Computed properties of Y2InGaAl3As7 (Cm)

This crystal was derived from In3GaAl3N7 (Cm; itself made from AlN by substitution) by replacing 66.7% of the In by Y in an ordered pattern, then replacing N by As.

Method
The geometry is from r2SCAN (VASP, 520 eV cutoff) under symmetry constraints. Single-point runs followed with G0W0@r2SCAN (VASP). Values from PBEsol (VASP) follow a separate relaxation.

Computing times, on virtual CPUs of a shared Intel Xeon server
Method | k-points | One run
r2SCAN (VASP) | 6×6×3 | 3.5 min on 8 CPUs
PBEsol (VASP) | 6×6×3 | 4.2 min on 4 CPUs
LAK (VASP) | 6×6×3 | 11 min on 4 CPUs
HSE06 (VASP) | 4×4×2 | 27 min on 16 CPUs
G0W0@r2SCAN (VASP) | 3×3×1 | 31 min on 16 CPUs
evGW0@r2SCAN (VASP) | 2×2×1 | 15 min on 16 CPUs
One run is the wall time to compute the 14-atom cell from scratch, at fixed geometry with those k-points, plus any analysis of its bands, orbitals and charges, which differs between methods.

The G0W0@r2SCAN gap is rough, as its basis and k-mesh aren't fully converged.

Structure
The crystal is monoclinic (Cm). Its primitive cell in POSCAR format:
Y2InGaAl3As7
1.0
0 -4.1659 0
-9.3736 2.0829 -0.0722
3.8684 0 -9.4471
As Al Ga Y In
7 3 1 2 1
Direct
0.1574 0.3148 0.1622
0.8528 0.7055 0.328
0.5556 0.1112 0.4362
0.3002 0.6004 0.6288
0.995 0.99 0.7394
0.7196 0.4393 0.8878
0.4125 0.825 0.0523
0.7224 0.4449 0.1351
0.4172 0.8345 0.2941
0.287 0.5739 0.8603
0.8598 0.7197 0.5766
0.9984 0.9968 0.013
0.1495 0.299 0.429
0.5725 0.1449 0.7073

Properties
Property | r2SCAN | G0W0@r2SCAN | PBEsol
Band gap (eV) | 1.34 | 1.78 | 0.90
Formation energy (eV/atom) | −0.675 | n/a | −0.458
Volume per atom (Å³) | 26.43 | n/a | 26.11
Harmonic-mean electron mass (m_e) | 0.189 | n/a | 0.160

In r2SCAN the gap is indirect; the valence edge is mainly As p. The self-consistent evGW0@r2SCAN in the program VASP gives a band gap of 1.81 eV. The machine-learned potential PET-OMat-S+D3(BJ) has no result, as it relaxes the crystal to another structure.